Computed properties of Pd8Ga2Bi (C2/m)

Pd8Ga2Bi was built from Pd8Si2Bi (C2/m) by replacing Si by Ga.

The geometry is from r2SCAN (our DFT code, 500 eV cutoff) under symmetry constraints. Single-point runs followed with the hybrid HSE06 (our DFT code). Values from PBEsol (our DFT code) and the machine-learned potential SevenNet-0 follow a separate relaxation.

Computing times, on virtual CPUs of a shared AMD EPYC server
Method | k-points | One run
r2SCAN (our DFT code) | 8×5×8 | 3 min on 1 CPU
r2SCAN (VASP) | 8×5×8 | not given
PBEsol (our DFT code) | 8×5×8 | 1.9 min on 1 CPU
r2SCAN+SOC (our DFT code) | 8×5×8 | 2.7 min on 4 CPUs
HSE06 (our DFT code) | 8×5×8 | 2.6 min on 12 CPUs
SevenNet-0 | n/a | under 1 s on 1 CPU
One run is the wall time to compute the 11-atom cell from scratch, at fixed geometry with those k-points, plus any analysis of its bands, orbitals and charges, which differs between methods.

HSE06 tends to make a metal's bands too wide and its moments too large, so a GGA is often nearer to measurement. The density of states is a broadened average over interpolated bands, and can be 20% or more from the value at the Fermi level itself.

The crystal is monoclinic (C2/m). Its primitive cell in POSCAR format:
Pd8Ga2Bi
1.0
0 3.9995 0
-2.2135 0 6.0554
7.1859 -1.9998 0.0468
Ga Pd Bi
2 8 1
Direct
0.2973 0.323 0.5946
0.7027 0.677 0.4054
0.0993 0.4804 0.1985
0.9007 0.5196 0.8015
0.1781 0.9378 0.3561
0.8219 0.0622 0.6439
0.3224 0.7298 0.6447
0.6776 0.2702 0.3553
0.4647 0.2679 0.9295
0.5353 0.7321 0.0705
0 0 0

At 0 K, SevenNet-0 finds no imaginary vibration in a supercell of 44 atoms.

Method | Formation energy (eV/atom) | Volume per atom (Å³) | Bulk modulus (GPa) | Density of states within 0.4 eV of E_F (states/eV per atom)
r2SCAN | −0.436 | 15.86 | n/a | 0.40
HSE06 | n/a | n/a | n/a | 0.32
PBEsol | −0.435 | 15.44 | n/a | 0.45
SevenNet-0 | −0.443 | 16.29 | 120 | n/a

It has no band gap in r2SCAN. It has none in HSE06 either.